Crystal record: AlInGa2Sb4 (P222)

This crystal was built from InGaSb2 (C222; itself made from InSb by substitution) by making a 1 + 1 superlattice of In and Al (010) planes ({110} on the underlying tetragonal axes).

We optimised the atoms and lattice with plane-wave r2SCAN in VASP, keeping the symmetry. For comparison we relaxed it with PBEsol (GPAW) and the machine-learned potential PET-OMat-S.

Computing times, on virtual CPUs of a shared Intel Xeon server
Method | k-points | One run
r2SCAN (VASP) | 12×5×5 | not given
r2SCAN (GPAW) | 12×5×5 | 5.2 min on 8 CPUs
PBEsol (GPAW) | 12×5×5 | 3.7 min on 4 CPUs
rSCAN (GPAW) | 12×5×5 | 4.4 min on 8 CPUs
PET-OMat-S | n/a | under 1 s on 1 CPU
One run is the wall time to compute the 8-atom cell from scratch, at fixed geometry with those k-points, plus any analysis of its bands, orbitals and charges, which differs between methods.

The density of states is a broadened average over interpolated bands, and can be 20% or more from the value at the Fermi level itself.

The crystal is orthorhombic (P222). Its primitive cell in extended XYZ format, in Å:
8
Lattice="0 3.1567 0 0 0 7.9211 7.8663 0 0" pbc="T T T"
Ga 0 1.578 0
Ga 0 0 3.961
Al 3.933 0 0
In 3.933 1.578 3.961
Sb 1.931 2.407 1.876
Sb 1.931 0.75 6.046
Sb 5.935 0.75 1.876
Sb 5.935 2.407 6.046

Property | Method and value
Formation energy (eV/atom) | r2SCAN gives 0.058, PBEsol gives 0.009, PET-OMat-S gives 0.042
Volume per atom (Å³) | r2SCAN gives 24.59, PBEsol gives 23.78, PET-OMat-S gives 25.24
Density of states within 0.4 eV of E_F (states/eV per atom) | r2SCAN gives 0.38, PBEsol gives 0.40

It has no band gap in r2SCAN.

At 0 K, PET-OMat-S finds a vibration that is very soft or unstable. In r2SCAN it is unstable against its elements.